Relaxed structures: NbRuCoAg

In NbRuCoAg, one Co atom in 8 was replaced by Fe or Au. All runs used one cell of 32 atoms, in which the atoms and the lattice relaxed.

NbRuCoAg (Pmmm), spin-polarized, relaxed in r2SCAN:
{"group": "Pmmm", "cell": {"a": 3.62, "b": 3.878, "c": 4.151}, "sites": [["Ag", "1g", 0, 0.5, 0.5], ["Co", "1d", 0.5, 0, 0.5], ["Nb", "1a", 0, 0, 0], ["Ru", "1f", 0.5, 0.5, 0]]}

NbRuCoAg (Pmmm), spin-polarized, relaxed in r2SCAN+rVV10:
{"group": "Pmmm", "cell": {"a": 3.606, "b": 3.869, "c": 4.129}, "sites": [["Ag", "1g", 0, 0.5, 0.5], ["Co", "1d", 0.5, 0, 0.5], ["Nb", "1a", 0, 0, 0], ["Ru", "1f", 0.5, 0.5, 0]]}

Fe substituting for Co in NbRuCoAg (Pmmm), 1 in 8, spin-polarized, relaxed in r2SCAN:
{"group": "Fmmm", "cell": {"a": 8.309, "b": 14.511, "c": 15.521}, "sites": [["Ag", "16m", 0, 0.1251, 0.3748], ["Ag", "16m", 0, 0.1256, 0.1256], ["Co", "4b", 0, 0, 0.5], ["Co", "8c", 0, 0.25, 0.25], ["Co", "8h", 0, 0.2493, 0], ["Co", "8i", 0, 0, 0.2493], ["Fe", "4a", 0, 0, 0], ["Nb", "16k", 0.25, 0.1258, 0.25], ["Nb", "16o", 0.2491, 0.1251, 0.5], ["Ru", "16j", 0.25, 0.25, 0.1252], ["Ru", "16n", 0.2499, 0, 0.3751]]}

Fe substituting for Co in NbRuCoAg (Pmmm), 1 in 8, spin-polarized, relaxed in PBEsol:
{"group": "Fmmm", "cell": {"a": 8.121, "b": 14.338, "c": 15.537}, "sites": [["Ag", "16m", 0, 0.125, 0.3749], ["Ag", "16m", 0, 0.1257, 0.1255], ["Co", "4b", 0, 0, 0.5], ["Co", "8c", 0, 0.25, 0.25], ["Co", "8h", 0, 0.2495, 0], ["Co", "8i", 0, 0, 0.2498], ["Fe", "4a", 0, 0, 0], ["Nb", "16k", 0.25, 0.1245, 0.25], ["Nb", "16o", 0.2493, 0.1258, 0.5], ["Ru", "16j", 0.25, 0.25, 0.1259], ["Ru", "16n", 0.2495, 0, 0.1237]]}

Fe substituting for Co in NbRuCoAg (Pmmm), 1 in 8, spin-polarized, relaxed in r2SCAN+rVV10:
{"group": "Fmmm", "cell": {"a": 8.268, "b": 14.455, "c": 15.483}, "sites": [["Ag", "16m", 0, 0.1251, 0.3748], ["Ag", "16m", 0, 0.1257, 0.1256], ["Co", "4b", 0, 0, 0.5], ["Co", "8c", 0, 0.25, 0.25], ["Co", "8h", 0, 0.2493, 0], ["Co", "8i", 0, 0, 0.2493], ["Fe", "4a", 0, 0, 0], ["Nb", "16k", 0.25, 0.1258, 0.25], ["Nb", "16o", 0.249, 0.1252, 0.5], ["Ru", "16j", 0.25, 0.25, 0.1252], ["Ru", "16n", 0.2499, 0, 0.3751]]}

Au substituting for Co in NbRuCoAg (Pmmm), 1 in 8, spin-polarized, relaxed in r2SCAN:
{"group": "Fmmm", "cell": {"a": 8.362, "b": 14.554, "c": 15.536}, "sites": [["Ag", "16m", 0, 0.1257, 0.3743], ["Ag", "16m", 0, 0.1275, 0.1273], ["Au", "4a", 0, 0, 0], ["Co", "4b", 0, 0, 0.5], ["Co", "8c", 0, 0.25, 0.25], ["Co", "8h", 0, 0.2499, 0.5], ["Co", "8i", 0, 0, 0.25], ["Nb", "16k", 0.25, 0.1238, 0.25], ["Nb", "16o", 0.2441, 0.131, 0.5], ["Ru", "16j", 0.25, 0.25, 0.1252], ["Ru", "16n", 0.2464, 0, 0.3731]]}

Au substituting for Co in NbRuCoAg (Pmmm), 1 in 8, spin-polarized, relaxed in PBEsol:
{"group": "Fmmm", "cell": {"a": 8.19, "b": 14.378, "c": 15.56}, "sites": [["Ag", "16m", 0, 0.1253, 0.3738], ["Ag", "16m", 0, 0.1274, 0.1272], ["Au", "4a", 0, 0, 0], ["Co", "4b", 0, 0, 0.5], ["Co", "8c", 0, 0.25, 0.25], ["Co", "8h", 0, 0.2498, 0.5], ["Co", "8i", 0, 0, 0.2495], ["Nb", "16k", 0.25, 0.1237, 0.25], ["Nb", "16o", 0.2407, 0.131, 0.5], ["Ru", "16j", 0.25, 0.25, 0.1256], ["Ru", "16n", 0.2471, 0, 0.3734]]}

Au substituting for Co in NbRuCoAg (Pmmm), 1 in 8, spin-polarized, relaxed in r2SCAN+rVV10:
{"group": "Fmmm", "cell": {"a": 8.32, "b": 14.504, "c": 15.494}, "sites": [["Ag", "16m", 0, 0.1257, 0.3743], ["Ag", "16m", 0, 0.1275, 0.1272], ["Au", "4a", 0, 0, 0], ["Co", "4b", 0, 0, 0.5], ["Co", "8c", 0, 0.25, 0.25], ["Co", "8h", 0, 0.2499, 0.5], ["Co", "8i", 0, 0, 0.2499], ["Nb", "16k", 0.25, 0.1239, 0.25], ["Nb", "16o", 0.2439, 0.1309, 0.5], ["Ru", "16j", 0.25, 0.25, 0.1254], ["Ru", "16n", 0.2465, 0, 0.3733]]}
